Relaxed structures: LiBSe2

Superlattices of LiBSe2 and LiBS2 were built with (001) interfaces. Each has n planes of Se and then n of S, and n was varied. Indices refer to the conventional cell of the ordered crystal (I-42d). Each stands free: its atoms and lattice relaxed, so the two kinds of layer share one in-plane lattice. The two pure crystals are given unstrained, in the same structure.

LiBSe2 (I-42d), relaxed in r2SCAN (VASP):
{"group": "I-42d", "cell": {"a": 5.681, "c": 8.796}, "sites": [["B", "4b", 0, 0, 0.5], ["Li", "4a", 0, 0, 0], ["Se", "8d", 0.1835, 0.75, 0.625]]}

LiBSe2 (I-42d), relaxed in PBEsol (VASP):
{"group": "I-42d", "cell": {"a": 5.683, "c": 8.642}, "sites": [["B", "4b", 0, 0, 0.5], ["Li", "4a", 0, 0, 0], ["Se", "8d", 0.1834, 0.75, 0.625]]}

LiBSe2 (I-42d), relaxed in LDA (GPAW):
{"group": "I-42d", "cell": {"a": 5.612, "c": 8.575}, "sites": [["B", "4b", 0, 0, 0.5], ["Li", "4a", 0, 0, 0], ["Se", "8d", 0.1852, 0.75, 0.625]]}

LiBSe2 (I-42d), relaxed in r2SCAN+D4 (VASP):
{"group": "I-42d", "cell": {"a": 5.659, "c": 8.762}, "sites": [["B", "4b", 0, 0, 0.5], ["Li", "4a", 0, 0, 0], ["Se", "8d", 0.1846, 0.75, 0.625]]}

LiBS2 (I-42d), relaxed in r2SCAN (VASP):
{"group": "I-42d", "cell": {"a": 5.361, "c": 8.195}, "sites": [["B", "4b", 0, 0, 0.5], ["Li", "4a", 0, 0, 0], ["S", "8d", 0.1778, 0.75, 0.625]]}

LiBS2 (I-42d), relaxed in PBEsol (VASP):
{"group": "I-42d", "cell": {"a": 5.36, "c": 8.053}, "sites": [["B", "4b", 0, 0, 0.5], ["Li", "4a", 0, 0, 0], ["S", "8d", 0.1776, 0.75, 0.625]]}

LiBS2 (I-42d), relaxed in LDA (GPAW):
{"group": "I-42d", "cell": {"a": 5.309, "c": 7.996}, "sites": [["B", "4b", 0, 0, 0.5], ["Li", "4a", 0, 0, 0], ["S", "8d", 0.1792, 0.75, 0.625]]}

LiBS2 (I-42d), relaxed in r2SCAN+D4 (VASP):
{"group": "I-42d", "cell": {"a": 5.35, "c": 8.137}, "sites": [["B", "4b", 0, 0, 0.5], ["Li", "4a", 0, 0, 0], ["S", "8d", 0.1786, 0.75, 0.625]]}
